Relaxed structures: Sc4As2SeS

In Sc4As2SeS, one S atom in 4 was replaced by Cl or Br. All runs used one cell of 32 atoms, in which the atoms and the lattice relaxed.

Sc4As2SeS (P2/m), relaxed in r2SCAN:
{"group": "P2/m", "cell": {"a": 6.626, "b": 3.826, "c": 6.627, "beta": 109.29}, "sites": [["As", "1a", 0, 0, 0], ["As", "1e", 0.5, 0.5, 0], ["S", "1g", 0.5, 0, 0.5], ["Sc", "2m", 0.2585, 0, 0.7585], ["Sc", "2n", 0.2537, 0.5, 0.2457], ["Se", "1f", 0, 0.5, 0.5]]}

Sc4As2SeS (P2/m), relaxed in PBEsol:
{"group": "P2/m", "cell": {"a": 6.542, "b": 3.779, "c": 6.551, "beta": 109.31}, "sites": [["As", "1a", 0, 0, 0], ["As", "1f", 0, 0.5, 0.5], ["S", "1g", 0.5, 0, 0.5], ["Sc", "2m", 0.2442, 0, 0.7418], ["Sc", "2n", 0.2489, 0.5, 0.2554], ["Se", "1e", 0.5, 0.5, 0]]}

Cl substituting for S in Sc4As2SeS (P2/m), 1 in 4, relaxed in r2SCAN:
{"group": "C2/m", "cell": {"a": 15.369, "b": 7.683, "c": 10.834, "beta": 90.12}, "sites": [["As", "2c", 0, 0, 0.5], ["As", "2d", 0, 0.5, 0.5], ["As", "4i", 0.2433, 0, 0.0001], ["As", "8j", 0.125, 0.2494, 0.7503], ["Cl", "2a", 0, 0, 0], ["S", "2b", 0, 0.5, 0], ["S", "4i", 0.25, 0, 0.5], ["Sc", "4i", 0.005, 0, 0.7378], ["Sc", "4i", 0.0052, 0.5, 0.749], ["Sc", "4i", 0.2457, 0.5, 0.7475], ["Sc", "4i", 0.2459, 0, 0.7476], ["Sc", "8j", 0.1257, 0.2515, 0.5036], ["Sc", "8j", 0.1314, 0.2678, 0.9952], ["Se", "8j", 0.1239, 0.2493, 0.2484]]}

Cl substituting for S in Sc4As2SeS (P2/m), 1 in 4, relaxed in PBEsol:
{"group": "C2/m", "cell": {"a": 15.17, "b": 7.591, "c": 10.699, "beta": 90.01}, "sites": [["As", "2c", 0, 0, 0.5], ["As", "2d", 0, 0.5, 0.5], ["As", "4i", 0.2434, 0, 0], ["As", "8j", 0.125, 0.2493, 0.2498], ["Cl", "2a", 0, 0, 0], ["S", "2b", 0, 0.5, 0], ["S", "4i", 0.25, 0, 0.5001], ["Sc", "4i", 0.0042, 0, 0.2605], ["Sc", "4i", 0.0043, 0.5, 0.2497], ["Sc", "4i", 0.2466, 0.5, 0.2535], ["Sc", "4i", 0.247, 0, 0.2535], ["Sc", "8j", 0.127, 0.2514, 0.4972], ["Sc", "8j", 0.1297, 0.2675, 0.004], ["Se", "8j", 0.124, 0.2492, 0.7515]]}

Br substituting for S in Sc4As2SeS (P2/m), 1 in 4, relaxed in r2SCAN:
{"group": "C2/m", "cell": {"a": 15.406, "b": 7.698, "c": 10.864, "beta": 90.16}, "sites": [["As", "2c", 0, 0, 0.5], ["As", "2d", 0, 0.5, 0.5], ["As", "4i", 0.2418, 0, 0], ["As", "8j", 0.1252, 0.2496, 0.75], ["Br", "2a", 0, 0, 0], ["S", "2b", 0, 0.5, 0], ["S", "4i", 0.2499, 0, 0.5], ["Sc", "4i", 0.0053, 0, 0.7353], ["Sc", "4i", 0.0054, 0.5, 0.7484], ["Sc", "4i", 0.2458, 0.5, 0.7472], ["Sc", "4i", 0.2459, 0, 0.7472], ["Sc", "8j", 0.1257, 0.2518, 0.5036], ["Sc", "8j", 0.1327, 0.2716, 0.9949], ["Se", "8j", 0.1239, 0.2497, 0.2486]]}

Br substituting for S in Sc4As2SeS (P2/m), 1 in 4, relaxed in PBEsol:
{"group": "C2/m", "cell": {"a": 15.204, "b": 7.607, "c": 10.728, "beta": 90.04}, "sites": [["As", "2c", 0, 0, 0.5], ["As", "2d", 0, 0.5, 0.5], ["As", "4i", 0.2415, 0, 0.9999], ["As", "8j", 0.1253, 0.2495, 0.75], ["Br", "2a", 0, 0, 0], ["S", "2b", 0, 0.5, 0], ["S", "4i", 0.2499, 0, 0.4999], ["Sc", "4i", 0.0045, 0.5, 0.7497], ["Sc", "4i", 0.0045, 0, 0.7368], ["Sc", "4i", 0.2467, 0.5, 0.7463], ["Sc", "4i", 0.247, 0, 0.7461], ["Sc", "8j", 0.127, 0.2517, 0.5028], ["Sc", "8j", 0.1312, 0.2719, 0.9957], ["Se", "8j", 0.1239, 0.2495, 0.2486]]}
